Relaxed structures from a DFT study of 3C-SiC (F-43m) with P on 3.7% of the Si sites (1.8×10²¹ cm⁻³); periodic array of neutral dopants, at the undoped r2SCAN lattice

They can include metastable forms, forms that only their symmetry keeps from distorting, and reference structures, such as a clean host or a free molecule. Many lattices were held, and may come from another functional.

A doped cell (Si26C27P), relaxed in r2SCAN on the undoped crystal's lattice:
{"group": "F-43m", "cell": {"a": 13.07}, "sites": [["C", "4c", 0.25, 0.25, 0.25], ["C", "16e", 0.0809, 0.0809, 0.9191], ["C", "16e", 0.0833, 0.0833, 0.5833], ["C", "24g", 0.0836, 0.25, 0.75], ["C", "48h", 0.0833, 0.0833, 0.2501], ["P", "4a", 0, 0, 0], ["Si", "16e", 0.1665, 0.1665, 0.6665], ["Si", "16e", 0.1668, 0.1668, 0.3332], ["Si", "24f", 0, 0, 0.3336], ["Si", "48h", 0.0014, 0.1671, 0.1671]]}
